Computed properties of PdC6 (P6/mmm)

PdC6 was built from AuC6 (P6/mmm; itself made from LiC6 by substitution) by replacing Au by Cu, then replacing Cu by Ag, then replacing Ag by Pd.

How was it computed?
Structure relaxed by PBEsol in the program VASP. Relaxed separately: r2SCAN+rVV10 (our DFT code) and LDA (our DFT code).

Computing times, on virtual CPUs of a shared Intel Xeon (Granite Rapids) server
Method | k-points | One run
PBEsol (VASP) | 10×10×6 | not given
LDA (our DFT code) | 10×10×6 | 7.3 s on 1 CPU
r2SCAN+rVV10 (our DFT code) | 10×10×6 | 24 s on 1 CPU
One run is the wall time to compute the 7-atom cell from scratch, at fixed geometry with those k-points, plus any analysis of its bands, orbitals and charges, which differs between methods.

The cell's proportions changed by 49% as it relaxed. A machine-learned potential finds that this structure, once disturbed, distorts and gains at least 137 meV per atom. The formation energy's elemental references include diamond-cubic C.

Where are the atoms?
The crystal is hexagonal (P6/mmm). Its primitive cell in POSCAR format:
PdC6
1.0
4.3163 0 0
-2.1581 3.738 0
0 0 4.0922
C Pd
6 1
Direct
0 0.3355 0.5
0.6645 0.6645 0.5
0.3355 0 0.5
0 0.6645 0.5
0.3355 0.3355 0.5
0.6645 0 0.5
0 0 0

What does the calculation predict?
Method | Formation energy (eV/atom) | Volume per atom (Å³) | Highest TO phonon at Γ (cm⁻¹)
PBEsol | 0.322 | 9.43 | 1514
r2SCAN+rVV10 | 0.282 | 9.64 | n/a
LDA | 0.347 | 9.16 | n/a

It has no band gap in PBEsol. The tight-binding model GFN1-xTB has no result, as it relaxes the crystal to another structure. The machine-learned potential SevenNet-l3i5 has no result, as it relaxes the parent to another structure.

What is known of its stability?
At 0 K, PBEsol finds it unstable, with imaginary vibration at the zone centre (down to 104i cm⁻¹). In PBEsol it is unstable against its elements.